Ag4InBi (P-6m2)

Ag4InBi was built from Ni4InBi (P-6m2; itself made from Ni2In by substitution) by replacing Ni by Ag.

Method
We optimised the atoms and lattice with plane-wave r2SCAN in VASP, keeping the symmetry. For comparison we relaxed it with PBEsol (VASP) and the machine-learned potential MACE-MPA-0.

Computing times, on virtual CPUs of a shared Intel Xeon server
Method | k-points | One run
r2SCAN (VASP) | 10×10×7 | not given
r2SCAN (GPAW) | 10×10×7 | 3.1 min on 8 CPUs
PBEsol (VASP) | 10×10×7 | not given
SCAN (VASP) | 10×10×7 | not given
MACE-MPA-0 | n/a | under 1 s on 1 CPU
One run is the wall time to compute the 6-atom cell from scratch, at fixed geometry with those k-points, plus any analysis of its bands, orbitals and charges, which differs between methods.

A machine-learned potential finds that this structure, once disturbed, distorts and gains at least 63 meV per atom. The density of states is a broadened average over interpolated bands, and can be 20% or more from the value at the Fermi level itself.

Structure
The crystal is hexagonal (P-6m2). Its primitive cell in extended XYZ format, in Å:
6
Lattice="4.9122 0 0 -2.4561 4.2541 0 0 0 6.047" pbc="T T T"
Ag 0 0 1.602
Ag 0 0 4.445
Ag 2.456 1.418 3.023
Ag 0 2.836 0
In 0 2.836 3.023
Bi 2.456 1.418 0

Properties
Property | Method and value
Formation energy (eV/atom) | r2SCAN gives 0.116, PBEsol gives 0.092, MACE-MPA-0 gives 0.063
Volume per atom (Å³) | r2SCAN gives 21.06, PBEsol gives 20.16, MACE-MPA-0 gives 21.57
Density of states at E_F (states/eV per atom) | r2SCAN gives 0.28, PBEsol gives 0.30

It has no band gap in r2SCAN.

Stability
At 0 K, MACE-MPA-0 finds it unstable, with imaginary vibration at the zone centre (down to 27i cm⁻¹). In r2SCAN it is unstable against its elements.